Crystal record: LaCu2Si3 (P6/mmm)

This crystal was modelled from LaCu2Ga3 (P6/mmm) by replacing Ga by Si.

Method
The geometry is from PBEsol (420 eV cutoff) under symmetry constraints. Values from the hybrid HSE06, the machine-learned potential MACE-MPA-0 and r2SCAN follow a separate relaxation.

Computing times, on virtual CPUs of a shared AMD EPYC server
Method | k-points | One run
PBEsol | 9×9×10 | 24 s on 1 CPU
r2SCAN | 9×9×10 | 24 s on 1 CPU
HSEsol | 7×7×8 | 28 s on 4 CPUs
HSE06 | 7×7×8 | 42 s on 4 CPUs
MACE-MPA-0 | n/a | under 1 s on 1 CPU
One run is the wall time to compute the 6-atom cell from scratch, at fixed geometry with those k-points, plus any analysis of its bands, orbitals and charges, which differs between methods.

HSE06 tends to make a metal's bands too wide and its moments too large, so a GGA is often nearer to measurement. The density of states is a broadened average over interpolated bands, and can be 20% or more from the value at the Fermi level itself.

Properties
Property | PBEsol | HSE06 | MACE-MPA-0 | r2SCAN
Formation energy (eV/atom) | −0.379 | −0.296 | −0.328 | −0.299
Volume per atom (Å³) | 15.76 | 16.25 | 16.76 | 16.06
Bulk modulus (GPa) | 117 | 108 | 94 | 113
Density of states at E_F (states/eV per atom) | 0.30 | 0.24 | n/a | 0.28
Shear modulus (GPa) | 48 | 48 | 30 | 45
Debye temperature from elasticity (K) | 372 | 373 | 296 | 361
Highest phonon at Γ (cm⁻¹) | 366 | 337 | 273 | 341

It has no band gap in PBEsol. It has none in HSEsol or HSE06 either.

Stability
At 0 K, PBEsol finds no imaginary vibration at the zone centre.

Structure
data_LaCu2Si3
_symmetry_space_group_name_H-M 'P6/mmm'
_symmetry_Int_Tables_number 191
_cell_length_a 5.272
_cell_length_b 5.272
_cell_length_c 3.927
_cell_angle_alpha 90
_cell_angle_beta 90
_cell_angle_gamma 120
loop_
_atom_site_label
_atom_site_fract_x
_atom_site_fract_y
_atom_site_fract_z
Cu1 0.3333 0.6667 0
Si1 0 0.5 0.5
La1 0 0 0